Nb3VSe4Te4 (P3m1)

The starting structure is that of NbSe2 (P-6m2), with 1/4 of the Nb replaced by V and 1/2 of the Se replaced by Te in one ordered arrangement.

PBE+D3(BJ): plane-wave DFT (GPAW), gave the structure

Computing times, on virtual CPUs of a shared server
Method | k-points | One run
PBE+D3(BJ) (GPAW) | 10×10×1 | 8.8 min on 8 CPUs
One run is the wall time to compute the 12-atom cell from scratch, at fixed geometry with those k-points, plus any analysis of its bands, orbitals and charges, which differs between methods.

The density of states is a broadened average over interpolated bands, and can be 20% or more from the value at the Fermi level itself. The orbitals' densities at the program's own Fermi level add up to more than the PBE+D3(BJ) density of states. Two such values in three are over 10% too low, and some by half. The spins were started parallel, and another order may lie lower. The k-mesh alone can make changes of about 3% in the density of states, so its trend here is hardly resolved.

Property | PBE+D3(BJ)
Formation energy (eV/atom) | −0.612
Spin moment per atom (μB) | 0.07
Volume per atom (Å³) | 22.27
Density of states within 0.4 eV of E_F (states/eV per atom) | 0.71

It has no band gap in PBE+D3(BJ).

The crystal is trigonal (P3m1). Its primitive cell in extended XYZ format, in Å:
12
Lattice="1.7476 0 3.0269 -3.4951 0 0 0 -25.2616 0" pbc="T T T"
V 0 -19.171 0
Se -1.748 -23.716 1.009
Se 0 -7.748 2.018
Se -1.748 -1.75 1.009
Se 0 -4.454 2.018
Nb 0 -0.101 0
Nb 0 -6.093 0
Nb -1.748 -12.53 1.009
Te 0 -17.42 2.018
Te 0 -20.905 2.018
Te 0 -10.632 0
Te 0 -14.418 0